Relaxed structures: BaPdAg2Ga4

In BaPdAg2Ga4, one Pd atom in 4 was replaced by Li, Ni or Cu. All runs used one cell of 32 atoms, in which the atoms and the lattice relaxed.

BaPdAg2Ga4 (R-3m), relaxed in PBEsol:
{"group": "R-3m", "cell": {"a": 4.378, "c": 29.084}, "sites": [["Ag", "6c", 0, 0, 0.2327], ["Ba", "3a", 0, 0, 0], ["Ga", "6c", 0, 0, 0.1345], ["Ga", "6c", 0, 0, 0.4085], ["Pd", "3b", 0, 0, 0.5]]}

BaPdAg2Ga4 (R-3m), relaxed in HSE06:
{"group": "R-3m", "cell": {"a": 4.434, "c": 29.628}, "sites": [["Ag", "6c", 0, 0, 0.2321], ["Ba", "3a", 0, 0, 0], ["Ga", "6c", 0, 0, 0.1348], ["Ga", "6c", 0, 0, 0.4098], ["Pd", "3b", 0, 0, 0.5]]}

BaPdAg2Ga4 (R-3m), relaxed in HISS:
{"group": "R-3m", "cell": {"a": 4.421, "c": 29.605}, "sites": [["Ag", "6c", 0, 0, 0.2312], ["Ba", "3a", 0, 0, 0], ["Ga", "6c", 0, 0, 0.1343], ["Ga", "6c", 0, 0, 0.41], ["Pd", "3b", 0, 0, 0.5]]}

Li substituting for Pd in BaPdAg2Ga4 (R-3m), 1 in 4, relaxed in r2SCAN:
{"group": "R-3m", "cell": {"a": 8.827, "c": 29.721}, "sites": [["Ag", "6c", 0, 0, 0.2572], ["Ag", "18h", 0.0055, 0.5028, 0.725], ["Ba", "3b", 0, 0, 0.5], ["Ba", "9d", 0, 0.5, 0.5], ["Ga", "6c", 0, 0, 0.0912], ["Ga", "6c", 0, 0, 0.3626], ["Ga", "18h", 0.009, 0.5045, 0.0903], ["Ga", "18h", 0.0183, 0.5092, 0.372], ["Li", "3a", 0, 0, 0], ["Pd", "9e", 0, 0.5, 0]]}

Li substituting for Pd in BaPdAg2Ga4 (R-3m), 1 in 4, relaxed in PBEsol:
{"group": "R-3m", "cell": {"a": 8.768, "c": 29.169}, "sites": [["Ag", "6c", 0, 0, 0.2404], ["Ag", "18h", 0.005, 0.5025, 0.2272], ["Ba", "3a", 0, 0, 0], ["Ba", "9e", 0, 0.5, 0], ["Ga", "6c", 0, 0, 0.1366], ["Ga", "6c", 0, 0, 0.4073], ["Ga", "18h", 0.0081, 0.5041, 0.5916], ["Ga", "18h", 0.0144, 0.5072, 0.8701], ["Li", "3b", 0, 0, 0.5], ["Pd", "9d", 0, 0.5, 0.5]]}

Li substituting for Pd in BaPdAg2Ga4 (R-3m), 1 in 4, relaxed in HSE06:
{"group": "R-3m", "cell": {"a": 8.877, "c": 29.862}, "sites": [["Ag", "6c", 0, 0, 0.2431], ["Ag", "18h", 0.0055, 0.5027, 0.2242], ["Ba", "3a", 0, 0, 0], ["Ba", "9e", 0, 0.5, 0], ["Ga", "6c", 0, 0, 0.1384], ["Ga", "6c", 0, 0, 0.4086], ["Ga", "18h", 0.0096, 0.5048, 0.5903], ["Ga", "18h", 0.0188, 0.5094, 0.8721], ["Li", "3b", 0, 0, 0.5], ["Pd", "9d", 0, 0.5, 0.5]]}

Li substituting for Pd in BaPdAg2Ga4 (R-3m), 1 in 4, relaxed in HISS:
{"group": "R-3m", "cell": {"a": 8.854, "c": 29.866}, "sites": [["Ag", "6c", 0, 0, 0.2429], ["Ag", "18h", 0.0051, 0.5025, 0.2226], ["Ba", "3a", 0, 0, 0], ["Ba", "9e", 0, 0.5, 0], ["Ga", "6c", 0, 0, 0.1387], ["Ga", "6c", 0, 0, 0.409], ["Ga", "18h", 0.0094, 0.5047, 0.5899], ["Ga", "18h", 0.0188, 0.5094, 0.8735], ["Li", "3b", 0, 0, 0.5], ["Pd", "9d", 0, 0.5, 0.5]]}

Ni substituting for Pd in BaPdAg2Ga4 (R-3m), 1 in 4, relaxed in r2SCAN:
{"group": "R-3m", "cell": {"a": 8.779, "c": 29.499}, "sites": [["Ag", "6c", 0, 0, 0.2732], ["Ag", "18h", 0.002, 0.501, 0.2652], ["Ba", "3b", 0, 0, 0.5], ["Ba", "9d", 0, 0.5, 0.5], ["Ga", "6c", 0, 0, 0.0872], ["Ga", "6c", 0, 0, 0.3682], ["Ga", "18h", 0.0049, 0.5024, 0.9097], ["Ga", "18h", 0.0132, 0.5066, 0.6373], ["Ni", "3a", 0, 0, 0], ["Pd", "9e", 0, 0.5, 0]]}

Ni substituting for Pd in BaPdAg2Ga4 (R-3m), 1 in 4, relaxed in PBEsol:
{"group": "R-3m", "cell": {"a": 8.724, "c": 29.019}, "sites": [["Ag", "6c", 0, 0, 0.2278], ["Ag", "18h", 0.0018, 0.5009, 0.7651], ["Ba", "3a", 0, 0, 0], ["Ba", "9e", 0, 0.5, 0], ["Ga", "6c", 0, 0, 0.1322], ["Ga", "6c", 0, 0, 0.4115], ["Ga", "18h", 0.0047, 0.5023, 0.4085], ["Ga", "18h", 0.012, 0.506, 0.1368], ["Ni", "3b", 0, 0, 0.5], ["Pd", "9d", 0, 0.5, 0.5]]}

Ni substituting for Pd in BaPdAg2Ga4 (R-3m), 1 in 4, relaxed in HSE06:
{"group": "R-3m", "cell": {"a": 8.834, "c": 29.564}, "sites": [["Ag", "6c", 0, 0, 0.2729], ["Ag", "18h", 0.0018, 0.5009, 0.2655], ["Ba", "3b", 0, 0, 0.5], ["Ba", "9d", 0, 0.5, 0.5], ["Ga", "6c", 0, 0, 0.087], ["Ga", "6c", 0, 0, 0.3679], ["Ga", "18h", 0.0045, 0.5023, 0.9097], ["Ga", "18h", 0.0124, 0.5062, 0.6372], ["Ni", "3a", 0, 0, 0], ["Pd", "9e", 0, 0.5, 0]]}

Ni substituting for Pd in BaPdAg2Ga4 (R-3m), 1 in 4, relaxed in HISS:
{"group": "R-3m", "cell": {"a": 8.805, "c": 29.539}, "sites": [["Ag", "6c", 0, 0, 0.2263], ["Ag", "18h", 0.0015, 0.5008, 0.7664], ["Ba", "3a", 0, 0, 0], ["Ba", "9e", 0, 0.5, 0], ["Ga", "6c", 0, 0, 0.1315], ["Ga", "6c", 0, 0, 0.4134], ["Ga", "18h", 0.0042, 0.5021, 0.41], ["Ga", "18h", 0.0126, 0.5063, 0.137], ["Ni", "3b", 0, 0, 0.5], ["Pd", "9d", 0, 0.5, 0.5]]}

Cu substituting for Pd in BaPdAg2Ga4 (R-3m), 1 in 4, relaxed in r2SCAN:
{"group": "R-3m", "cell": {"a": 8.803, "c": 29.503}, "sites": [["Ag", "6c", 0, 0, 0.232], ["Ag", "18h", 0.0008, 0.5004, 0.7685], ["Ba", "3a", 0, 0, 0], ["Ba", "9e", 0, 0.5, 0], ["Cu", "3b", 0, 0, 0.5], ["Ga", "6c", 0, 0, 0.1341], ["Ga", "6c", 0, 0, 0.4112], ["Ga", "18h", 0.0003, 0.5001, 0.5908], ["Ga", "18h", 0.0012, 0.5006, 0.1339], ["Pd", "9d", 0, 0.5, 0.5]]}

Cu substituting for Pd in BaPdAg2Ga4 (R-3m), 1 in 4, relaxed in PBEsol:
{"group": "R-3m", "cell": {"a": 8.744, "c": 29.035}, "sites": [["Ag", "6c", 0, 0, 0.2322], ["Ag", "18h", 0.0005, 0.5003, 0.7679], ["Ba", "3a", 0, 0, 0], ["Ba", "9e", 0, 0.5, 0], ["Cu", "3b", 0, 0, 0.5], ["Ga", "6c", 0, 0, 0.134], ["Ga", "6c", 0, 0, 0.4097], ["Ga", "18h", 0.0002, 0.5001, 0.5919], ["Ga", "18h", 0.0015, 0.5007, 0.1339], ["Pd", "9d", 0, 0.5, 0.5]]}

Cu substituting for Pd in BaPdAg2Ga4 (R-3m), 1 in 4, relaxed in HSE06:
{"group": "R-3m", "cell": {"a": 8.862, "c": 29.622}, "sites": [["Ag", "6c", 0, 0, 0.266], ["Ag", "18h", 0.0001, 0.5001, 0.73], ["Ba", "3b", 0, 0, 0.5], ["Ba", "9d", 0, 0.5, 0.5], ["Cu", "3a", 0, 0, 0], ["Ga", "6c", 0, 0, 0.0895], ["Ga", "6c", 0, 0, 0.3647], ["Ga", "18h", 0.0024, 0.5012, 0.0908], ["Ga", "18h", 0.0031, 0.5016, 0.367], ["Pd", "9e", 0, 0.5, 0]]}

Cu substituting for Pd in BaPdAg2Ga4 (R-3m), 1 in 4, relaxed in HISS:
{"group": "R-3m", "cell": {"a": 8.834, "c": 29.626}, "sites": [["Ag", "6c", 0, 0, 0.2341], ["Ag", "18h", 0.0003, 0.5001, 0.2282], ["Ba", "3a", 0, 0, 0], ["Ba", "9e", 0, 0.5, 0], ["Cu", "3b", 0, 0, 0.5], ["Ga", "6c", 0, 0, 0.1353], ["Ga", "6c", 0, 0, 0.4108], ["Ga", "18h", 0.0032, 0.5016, 0.5905], ["Ga", "18h", 0.0046, 0.5023, 0.8681], ["Pd", "9d", 0, 0.5, 0.5]]}
